Crystal record: Mg2Br3I (P3m1)

The starting structure is that of MgBr2 (P-3m1), with 1/4 of the Br replaced by I in one ordered arrangement.

The geometry is from PBE+D3(BJ) (VASP, 370 eV cutoff) under symmetry constraints. Single-point runs followed with G0W0@PBE (ABINIT), r2SCAN (GPAW) and the hybrid HSE06@PBE (GPAW).

Computing times, on virtual CPUs of a shared server
Method | k-points | One run
PBE+D3(BJ) (VASP) | 7×7×2 | not given
r2SCAN (GPAW) | 7×7×2 | 3.1 min on 2 CPUs
HSE06@PBE (GPAW) | 4×4×1 | 33 s on 2 CPUs
G0W0@PBE (ABINIT) | 3×3×1 | not given
One run is the wall time to compute the 6-atom cell from scratch, at fixed geometry with those k-points, plus any analysis of its bands, orbitals and charges, which differs between methods.

The G0W0@PBE gap is rough, as its k-mesh is coarse. Spin-orbit coupling is left out of the properties listed below, though the crystal holds I. The formation energy's elemental references include the Br2 molecule and the I2 molecule.

The crystal is trigonal (P3m1). Its primitive cell in POSCAR format:
Mg2Br3I
1.0
1.9514 0 3.3799
1.9514 0 -3.3799
0 12.7789 0
Mg Br I
2 3 1
Direct
0 0 0.0052
0 0 0.4874
0.3333 0.6667 0.1207
0.6667 0.3333 0.3722
0.6667 0.3333 0.8894
0.3333 0.6667 0.6251

Band gap (eV): PBE+D3(BJ) gives 3.03, G0W0@PBE gives 4.77, r2SCAN gives 3.80, HSE06@PBE gives 3.97
Formation energy (eV/atom): PBE+D3(BJ) gives −1.626
Volume per atom (Å³): PBE+D3(BJ) gives 28.09
Bulk modulus (GPa): PBE+D3(BJ) gives 20
Harmonic-mean electron mass (m_e): PBE+D3(BJ) gives 0.287, r2SCAN gives 0.301
Harmonic-mean hole mass (m_e): PBE+D3(BJ) gives 0.58, r2SCAN gives 0.60
Mean electronic permittivity: PBE+D3(BJ) gives 3.70
Shear modulus (GPa): PBE+D3(BJ) gives 12
Highest TO phonon at Γ (cm⁻¹): PBE+D3(BJ) gives 322

In PBE+D3(BJ) the gap is direct; the valence edge is mainly I p.

At 0 K, PBE+D3(BJ) finds a vibration that is very soft or unstable.